Crystal record: La3LuLi4O4 (I4mm)

La3LuLi4O4 was derived from LaAgO (P4/nmm) by replacing 25% of the La by Lu in an ordered pattern, then replacing Ag by Li.

Method
r2SCAN: meta-GGA DFT, gave the structure
PBEsol: plane-wave DFT, relaxed for itself
SevenNet-l3i5: machine-learned potential, relaxed for itself

Computing times, on virtual CPUs of a shared AMD EPYC server
Method | k-points | One run
r2SCAN | 6×6×6 | 85 s on 1 CPU
PBEsol | 6×6×6 | 65 s on 1 CPU
r2SCAN+D3(BJ) | 6×6×6 | 77 s on 1 CPU
SevenNet-l3i5 | n/a | under 1 s on 1 CPU
One run is the wall time to compute the 12-atom cell from scratch, at fixed geometry with those k-points, plus any analysis of its bands, orbitals and charges, which differs between methods.

A machine-learned potential finds that this structure, once disturbed, distorts and gains at least 6 meV per atom. The density of states is a broadened average over interpolated bands, and can be 20% or more from the value at the Fermi level itself.

Structure
The crystal is tetragonal (I4mm). Its primitive cell in extended XYZ format, in Å:
12
Lattice="-4.0621 4.0621 0 -4.0621 -4.0621 0 4.0621 0 8.6564" pbc="T T T"
O 4.024 0 8.577
O 0.038 0 8.577
O 2.031 -1.993 8.577
O 2.031 1.993 8.577
Li -6.093 0 4.135
Li -2.031 0 3.791
Li 0 2.031 4.84
Li 0 -2.031 4.84
Lu 2.031 0 7.651
La -2.031 0 7.397
La -4.062 -2.031 1.145
La -4.062 2.031 1.145

Properties
Formation energy (eV/atom): r2SCAN gives −2.035, PBEsol gives −1.895, SevenNet-l3i5 gives −1.841
Volume per atom (Å³): r2SCAN gives 23.81, PBEsol gives 22.97, SevenNet-l3i5 gives 25.93
Density of states within 0.4 eV of E_F (states/eV per atom): r2SCAN gives 0.45, PBEsol gives 0.51
Highest phonon at Γ (cm⁻¹): r2SCAN gives 534, PBEsol gives 527, SevenNet-l3i5 gives 576

It has no band gap in r2SCAN.

Stability
At 0 K, r2SCAN finds it unstable, with imaginary vibration at the zone centre (down to 72i cm⁻¹).